Relaxed structures: Hf2In5

The outermost plane of In on both faces of a (100) film of Hf2In5 was replaced by Mg, Zn or Tl. The film has 14 atoms in its cell. They relaxed, at the in-plane lattice that an earlier step gave it.

A (100) film of Hf2In5, about 10 Å thick, relaxed in PBEsol:
14
Lattice="10.2186 0 0 0 3.034 0 0 0 22.3641" pbc="T T F"
In 5.602 1.517 6.544
Hf 8.121 0 6.962
In 3.281 1.517 8.125
In 0.153 1.517 8.216
In 7.165 1.517 9.349
Hf 1.853 0 10.333
In 4.48 1.517 11.022
In 9.589 1.517 11.342
Hf 6.962 0 12.032
In 2.056 1.517 13.015
In 5.262 1.517 14.148
In 8.391 1.517 14.239
Hf 3.012 0 15.402
In 0.493 1.517 15.82

A (100) film of Hf2In5, about 10 Å thick, with Mg for the outermost In, relaxed in PBEsol:
14
Lattice="10.2186 0 0 0 3.034 0 0 0 22.2754" pbc="T T F"
Mg 5.592 1.517 6.399
Hf 8.185 0 6.896
In 3.286 1.517 8.067
In 0.179 1.517 8.202
In 7.119 1.517 9.243
Hf 1.84 0 10.334
In 4.455 1.517 10.98
In 9.564 1.517 11.296
Hf 6.949 0 11.942
In 2.01 1.517 13.032
In 5.288 1.517 14.074
In 8.395 1.517 14.209
Hf 3.076 0 15.379
Mg 0.483 1.517 15.877

A (100) film of Hf2In5, about 10 Å thick, with Zn for the outermost In, relaxed in PBEsol:
14
Lattice="10.2186 0 0 0 3.034 0 0 0 22.2754" pbc="T T F"
Zn 5.681 1.517 6.716
Hf 8.031 0 6.957
In 3.37 1.517 8.027
In 0.13 1.517 8.145
In 7.132 1.517 9.354
Hf 1.845 0 10.235
In 4.466 1.517 10.99
In 9.575 1.517 11.286
Hf 6.954 0 12.04
In 2.022 1.517 12.921
In 5.24 1.517 14.13
In 8.479 1.517 14.249
Hf 2.922 0 15.318
Zn 0.572 1.517 15.56

A (100) film of Hf2In5, about 10 Å thick, with Tl for the outermost In, relaxed in PBEsol:
14
Lattice="10.2186 0 0 0 3.034 0 0 0 22.2754" pbc="T T F"
Tl 5.581 1.517 6.433
Hf 8.131 0 6.919
In 3.259 1.517 8.066
In 0.144 1.517 8.188
In 7.184 1.517 9.31
Hf 1.864 0 10.285
In 4.493 1.517 10.962
In 9.602 1.517 11.313
Hf 6.973 0 11.991
In 2.075 1.517 12.965
In 5.253 1.517 14.088
In 8.369 1.517 14.21
Hf 3.022 0 15.357
Tl 0.471 1.517 15.842
